Relaxed structures: CeAu4Zn2

Films of CeAu4Zn2 with (100) faces were cut to different thicknesses. Each has the bulk's composition, and bare surfaces. The in-plane lattice was held at the bulk's, and all atoms relaxed.

CeAu4Zn2 (I4/mmm), spin-polarized, relaxed in PBEsol (GPAW):
{"group": "I4/mmm", "cell": {"a": 6.926, "c": 5.296}, "sites": [["Au", "8h", 0.1992, 0.1992, 0.5], ["Ce", "2a", 0, 0, 0], ["Zn", "4d", 0, 0.5, 0.25]]}

The (100) surface of CeAu4Zn2 (I4/mmm), 3.5 Å film, spin-polarized, relaxed in PBEsol (GPAW):
7
Lattice="6.9256 0 0 0 5.296 0 0 0 15.7458" pbc="T T F"
Au 2.064 0 6.481
Au 4.861 0 6.481
Zn 0 1.297 7.873
Ce 3.463 2.648 7.873
Zn 0 3.999 7.873
Au 2.064 0 9.265
Au 4.861 0 9.265

The (100) surface of CeAu4Zn2 (I4/mmm), 6.9 Å film, spin-polarized, relaxed in PBEsol (GPAW):
14
Lattice="6.9256 0 0 0 5.296 0 0 0 19.1978" pbc="T T F"
Au 2.06 0 6.612
Au 4.865 0 6.612
Ce 3.463 2.648 7.67
Zn 0 1.32 7.871
Zn 0 3.976 7.871
Au 2.021 0 9.384
Au 4.905 0 9.384
Au 1.442 2.648 9.813
Au 5.483 2.648 9.813
Zn 3.463 1.328 11.327
Zn 3.463 3.968 11.327
Ce 0 0 11.527
Au 1.402 2.648 12.586
Au 5.523 2.648 12.586

The (100) surface of CeAu4Zn2 (I4/mmm), 10.4 Å film, spin-polarized, relaxed in PBEsol (GPAW):
21
Lattice="6.9256 0 0 0 5.296 0 0 0 22.6498" pbc="T T F"
Au 2.061 0 6.547
Au 4.865 0 6.547
Ce 3.463 2.648 7.753
Zn 0 1.328 7.863
Zn 0 3.968 7.863
Au 2.061 0 9.296
Au 4.865 0 9.296
Au 1.407 2.648 9.928
Au 5.519 2.648 9.928
Ce 0 0 11.325
Zn 3.463 1.324 11.325
Zn 3.463 3.972 11.325
Au 1.407 2.648 12.722
Au 5.519 2.648 12.722
Au 2.061 0 13.354
Au 4.865 0 13.354
Zn 0 1.328 14.787
Zn 0 3.968 14.787
Ce 3.463 2.648 14.897
Au 2.061 0 16.102
Au 4.865 0 16.102
